Relaxed structures: NbCo2

In NbCo2, one Nb atom in 8 was replaced by Sc, Cr or Mn. All runs used one cell of 24 atoms, in which the atoms and the lattice relaxed.

NbCo2 (Fd-3m), relaxed in HSEsol:
{"group": "Fd-3m", "origin": 2, "cell": {"a": 6.597}, "sites": [["Co", "16c", 0, 0, 0], ["Nb", "8b", 0.125, 0.125, 0.625]]}

Sc substituting for Nb in NbCo2 (Fd-3m), 1 in 8, spin-polarized, relaxed in PBEsol:
{"group": "P-43m", "cell": {"a": 6.659}, "sites": [["Co", "4e", 0.1252, 0.1252, 0.8748], ["Co", "12i", 0.1219, 0.3732, 0.6268], ["Nb", "3d", 0, 0, 0.5], ["Nb", "4e", 0.2483, 0.2483, 0.2483], ["Sc", "1b", 0.5, 0.5, 0.5]]}

Sc substituting for Nb in NbCo2 (Fd-3m), 1 in 8, spin-polarized, relaxed in HSE06 (doubtful):
{"group": "P-43m", "cell": {"a": 6.884}, "sites": [["Co", "4e", 0.1274, 0.1274, 0.8726], ["Co", "12i", 0.1231, 0.3746, 0.6254], ["Nb", "3d", 0, 0, 0.5], ["Nb", "4e", 0.2519, 0.2519, 0.2519], ["Sc", "1b", 0.5, 0.5, 0.5]]}

Sc substituting for Nb in NbCo2 (Fd-3m), 1 in 8, spin-polarized, relaxed in HSEsol (doubtful):
{"group": "P-43m", "cell": {"a": 6.803}, "sites": [["Co", "4e", 0.127, 0.127, 0.873], ["Co", "12i", 0.1221, 0.3742, 0.6258], ["Nb", "3d", 0, 0, 0.5], ["Nb", "4e", 0.2509, 0.2509, 0.2509], ["Sc", "1b", 0.5, 0.5, 0.5]]}

Cr substituting for Nb in NbCo2 (Fd-3m), 1 in 8, spin-polarized, relaxed in PBEsol:
{"group": "P-43m", "cell": {"a": 6.619}, "sites": [["Co", "4e", 0.1241, 0.1241, 0.8759], ["Co", "12i", 0.1266, 0.3746, 0.6254], ["Cr", "1b", 0.5, 0.5, 0.5], ["Nb", "3d", 0, 0, 0.5], ["Nb", "4e", 0.2602, 0.2602, 0.2602]]}

Cr substituting for Nb in NbCo2 (Fd-3m), 1 in 8, spin-polarized, relaxed in HSE06 (doubtful):
{"group": "P-43m", "cell": {"a": 6.866}, "sites": [["Co", "4e", 0.1283, 0.1283, 0.8717], ["Co", "12i", 0.1253, 0.3771, 0.6229], ["Cr", "1b", 0.5, 0.5, 0.5], ["Nb", "3d", 0, 0, 0.5], ["Nb", "4e", 0.259, 0.259, 0.259]]}

Cr substituting for Nb in NbCo2 (Fd-3m), 1 in 8, spin-polarized, relaxed in HSEsol (doubtful):
{"group": "P-43m", "cell": {"a": 6.781}, "sites": [["Co", "4e", 0.1277, 0.1277, 0.8723], ["Co", "12i", 0.1254, 0.3768, 0.6232], ["Cr", "1b", 0.5, 0.5, 0.5], ["Nb", "3d", 0, 0, 0.5], ["Nb", "4e", 0.2594, 0.2594, 0.2594]]}

Mn substituting for Nb in NbCo2 (Fd-3m), 1 in 8, spin-polarized, relaxed in PBEsol:
{"group": "P-43m", "cell": {"a": 6.622}, "sites": [["Co", "4e", 0.1243, 0.1243, 0.8757], ["Co", "12i", 0.1259, 0.3742, 0.6258], ["Mn", "1b", 0.5, 0.5, 0.5], ["Nb", "3d", 0, 0, 0.5], ["Nb", "4e", 0.2601, 0.2601, 0.2601]]}

Mn substituting for Nb in NbCo2 (Fd-3m), 1 in 8, spin-polarized, relaxed in HSE06 (doubtful):
{"group": "P-43m", "cell": {"a": 6.856}, "sites": [["Co", "4e", 0.1278, 0.1278, 0.8722], ["Co", "12i", 0.1257, 0.3768, 0.6232], ["Mn", "1b", 0.5, 0.5, 0.5], ["Nb", "3d", 0, 0, 0.5], ["Nb", "4e", 0.2573, 0.2573, 0.2573]]}

Mn substituting for Nb in NbCo2 (Fd-3m), 1 in 8, spin-polarized, relaxed in HSEsol (doubtful):
{"group": "P-43m", "cell": {"a": 6.777}, "sites": [["Co", "4e", 0.1278, 0.1278, 0.8722], ["Co", "12i", 0.126, 0.3768, 0.6232], ["Mn", "1b", 0.5, 0.5, 0.5], ["Nb", "3d", 0, 0, 0.5], ["Nb", "4e", 0.2571, 0.2571, 0.2571]]}
